Relaxed structures: WSSe

In a sheet of WSSe, one S atom in 12 was replaced by Cl, Br or I. All runs used one cell of 36 atoms, in which the atoms and the in-plane lattice relaxed.

Br substituting for S in a sheet of WSSe, 1 in 12, relaxed in PBE:
36
Lattice="5.6552 9.7951 0 -11.3104 0 0 0 0 16.2649" pbc="T T F"
Br -10.366 1.633 6.249
S -4.722 1.633 6.533
S -7.508 3.283 6.51
S -1.914 3.282 6.51
S -4.711 4.898 6.537
S 0.945 4.933 6.51
S -7.533 6.54 6.533
S -1.877 6.52 6.533
S -4.71 8.128 6.51
S 0.944 8.163 6.537
S -1.853 9.777 6.51
S 3.741 9.778 6.51
W -1.023 1.633 8.036
W -9.382 3.336 8.036
W -3.727 9.724 8.036
W -3.765 0.007 8.059
W -6.615 1.633 8.053
W -3.765 3.258 8.059
W -6.604 4.898 8.059
W -0.931 4.881 8.053
W -3.764 6.537 8.059
W 1.891 6.524 8.059
W -6.586 8.179 8.053
W -0.948 8.162 8.059
Se -10.366 1.633 9.655
Se -1.885 0.007 9.769
Se -4.725 1.633 9.764
Se -7.543 3.27 9.769
Se -1.885 3.258 9.769
Se -4.711 4.898 9.768
Se 0.951 4.896 9.769
Se -7.531 6.542 9.764
Se -1.876 6.518 9.764
Se -4.704 8.164 9.769
Se 0.944 8.163 9.768
Se -1.888 9.79 9.769

I substituting for S in a sheet of WSSe, 1 in 12, relaxed in PBE:
36
Lattice="5.6543 9.7935 0 -11.3086 0 0 0 0 16.2649" pbc="T T F"
I -10.364 1.632 5.988
S -4.719 1.632 6.545
S -7.489 3.293 6.512
S -1.931 3.292 6.512
S -4.71 4.897 6.548
S 0.945 4.952 6.512
S -7.533 6.537 6.545
S -1.878 6.521 6.545
S -4.71 8.106 6.512
S 0.944 8.161 6.548
S -1.835 9.766 6.512
S 3.723 9.766 6.512
W -1.029 1.632 8.025
W -9.378 3.341 8.025
W -3.723 9.717 8.025
W -3.768 0.001 8.075
W -6.615 1.632 8.059
W -3.768 3.263 8.075
W -6.596 4.898 8.075
W -0.93 4.879 8.059
W -3.766 6.529 8.075
W 1.888 6.529 8.075
W -6.585 8.179 8.059
W -0.941 8.16 8.075
Se -10.364 1.632 9.63
Se -1.88 0.011 9.776
Se -4.726 1.632 9.779
Se -7.548 3.268 9.776
Se -1.88 3.254 9.776
Se -4.71 4.897 9.791
Se 0.952 4.889 9.776
Se -7.529 6.543 9.779
Se -1.875 6.515 9.779
Se -4.702 8.169 9.776
Se 0.944 8.161 9.791
Se -1.893 9.79 9.776
